Relaxed structures: HfTaTe4

In HfTaTe4, one Te atom in 16 (next to 2 Hf and 1 Ta) was replaced by Sb, I or Bi. All runs used one cell of 24 atoms, in which the atoms and the lattice relaxed.

HfTaTe4 (P2/m), relaxed in r2SCAN+D3(BJ) (VASP):
{"group": "P2/m", "cell": {"a": 6.625, "b": 3.815, "c": 6.798, "beta": 90.08}, "sites": [["Hf", "1a", 0, 0, 0], ["Ta", "1e", 0.5, 0.5, 0], ["Te", "2m", 0.3386, 0, 0.2594], ["Te", "2n", 0.1721, 0.5, 0.7369]]}

Sb substituting for Te (next to 2 Hf and 1 Ta) in HfTaTe4 (P2/m), 1 in 16, relaxed in r2SCAN+D3(BJ) (VASP):
24
Lattice="-6.7831 0 6.6536 6.7375 0 6.6074 -0.0228 7.6326 6.6305" pbc="T T T"
Hf 0.004 0.003 0.052
Ta 0.027 1.908 3.403
Sb 1.833 1.908 5.465
Hf -0.031 0.026 6.578
Hf -0.031 3.79 6.578
Te -1.833 1.908 7.765
Te 4.963 1.908 7.776
Te -1.805 5.682 7.764
Te 1.769 0.054 8.827
Te 1.769 3.762 8.827
Te -5.066 3.872 8.939
Te 1.694 7.577 8.916
Ta -0.05 1.908 9.92
Ta -0.038 5.488 9.941
Te 4.987 3.868 10.949
Te -1.773 7.581 10.972
Te -1.843 0.053 11.059
Te -1.843 3.763 11.059
Te 1.722 1.908 12.13
Te -5.032 5.743 12.131
Te 1.728 5.706 12.108
Hf -0.041 3.814 13.313
Te -1.827 5.766 14.395
Ta -0.06 5.961 16.571

Sb substituting for Te (next to 2 Hf and 1 Ta) in HfTaTe4 (P2/m), 1 in 16, relaxed in rev-vdW-DF2 (VASP):
24
Lattice="-6.7068 0 6.5763 6.6971 0 6.5666 -0.0049 7.5909 6.5714" pbc="T T T"
Ta 0.03 1.898 3.374
Sb 1.886 1.898 5.425
Hf -0.009 0.023 6.545
Hf -0.009 3.772 6.545
Hf -0.003 7.59 6.592
Te -1.855 1.898 7.697
Te 4.9 1.898 7.718
Te -1.819 5.663 7.692
Te 1.809 0.031 8.764
Te -4.945 3.828 8.83
Te 1.809 3.764 8.764
Te 1.757 7.559 8.825
Ta -0.019 1.898 9.818
Ta -0.013 5.561 9.855
Te -1.827 0.038 10.943
Te -1.827 3.757 10.943
Te 4.913 3.827 10.89
Te -1.789 7.56 10.894
Te 1.792 1.898 12.014
Te -4.901 5.696 12.011
Te 1.801 5.69 12.006
Hf -0.007 3.797 13.164
Te -1.824 5.723 14.263
Ta -0.018 5.825 16.426

I substituting for Te (next to 2 Hf and 1 Ta) in HfTaTe4 (P2/m), 1 in 16, relaxed in r2SCAN+D3(BJ) (VASP):
24
Lattice="-6.8643 0 6.6435 6.829 0 6.6072 -0.0177 7.6671 6.6253" pbc="T T T"
Te 1.824 0.076 2.187
Ta -0.081 1.917 3.071
Te -1.781 0.091 4.429
I 1.69 1.917 5.512
Hf -0.04 3.926 6.8
Te 4.982 1.917 7.656
Te -1.784 1.917 7.766
Te -1.824 5.825 7.782
Te -5.041 3.758 8.83
Te 1.718 3.895 8.934
Ta -0.014 6.073 9.949
Ta -0.022 1.917 9.996
Te 5.048 3.743 11.036
Te -1.748 3.902 10.958
Te 1.799 1.917 12.103
Te -5.09 5.709 12.132
Te 1.757 5.792 12.114
Hf -0.026 0.008 13.166
Hf -0.026 3.826 13.166
Hf -0.058 7.575 13.425
Te -1.841 5.675 14.408
Te 1.7 7.605 15.559
Ta -0.032 5.427 16.575
Te -1.765 7.599 17.583

I substituting for Te (next to 2 Hf and 1 Ta) in HfTaTe4 (P2/m), 1 in 16, relaxed in rev-vdW-DF2 (VASP):
24
Lattice="-6.8107 0 6.5729 6.8025 0 6.5648 -0.0041 7.6263 6.5688" pbc="T T T"
Te 1.857 0.059 2.175
Ta -0.069 1.907 3.004
Te -1.781 0.085 4.382
I 1.681 1.907 5.443
Hf -0.028 3.926 6.745
Te 4.899 1.907 7.594
Te -1.792 1.907 7.701
Te -1.851 5.798 7.718
Te -4.953 3.754 8.748
Te 1.779 3.864 8.852
Ta 0.007 1.907 9.913
Ta 0.009 5.986 9.871
Te 5.022 3.729 10.946
Te -1.76 3.872 10.871
Te 1.86 1.907 11.999
Te -4.984 5.695 12.021
Te 1.823 5.745 12.017
Hf 0 0.014 13.073
Hf 0 3.799 13.073
Hf -0.032 7.513 13.314
Te -1.855 5.641 14.286
Te 1.775 7.576 15.42
Ta 0.004 5.453 16.44
Te -1.764 7.567 17.44

Bi substituting for Te (next to 2 Hf and 1 Ta) in HfTaTe4 (P2/m), 1 in 16, relaxed in r2SCAN+D3(BJ) (VASP):
24
Lattice="-6.8295 0 6.6557 6.7695 0 6.594 -0.03 7.6339 6.6248" pbc="T T T"
Hf 0.007 0.002 0.055
Ta -0.001 1.908 3.379
Bi 1.932 1.908 5.465
Hf -0.064 0.013 6.579
Hf -0.064 3.804 6.579
Te -1.85 1.908 7.759
Te 4.99 1.908 7.757
Te -1.823 5.69 7.759
Te 1.759 0.06 8.812
Te 1.759 3.757 8.812
Te -5.115 3.872 8.948
Te 1.685 7.579 8.917
Ta -0.061 1.908 9.914
Ta -0.046 5.478 9.929
Te 5.008 3.872 10.928
Te -1.791 7.579 10.958
Te -1.852 0.05 11.05
Te -1.852 3.767 11.05
Te 1.712 1.908 12.122
Te -5.086 5.74 12.131
Te 1.714 5.711 12.1
Hf -0.053 3.815 13.305
Te -1.853 5.761 14.384
Ta -0.076 5.973 16.554

Bi substituting for Te (next to 2 Hf and 1 Ta) in HfTaTe4 (P2/m), 1 in 16, relaxed in rev-vdW-DF2 (VASP):
24
Lattice="-6.7615 0 6.5722 6.7428 0 6.5531 -0.0094 7.5952 6.5626" pbc="T T T"
Hf 0.006 0 0.027
Ta 0.004 1.899 3.339
Bi 1.98 1.899 5.425
Hf -0.04 0.004 6.543
Hf -0.04 3.794 6.543
Te -1.869 1.899 7.685
Te 4.938 1.899 7.699
Te -1.837 5.675 7.683
Te 1.806 0.037 8.746
Te 1.806 3.761 8.746
Te -4.999 3.832 8.833
Te 1.753 7.561 8.823
Ta -0.025 1.899 9.806
Ta -0.019 5.544 9.839
Te -1.833 0.038 10.93
Te -1.833 3.76 10.93
Te 4.952 3.833 10.865
Te -1.8 7.56 10.875
Te 1.787 1.899 12
Te -4.96 5.699 12.001
Te 1.793 5.694 11.991
Hf -0.013 3.798 13.153
Te -1.846 5.718 14.246
Ta -0.029 5.849 16.402
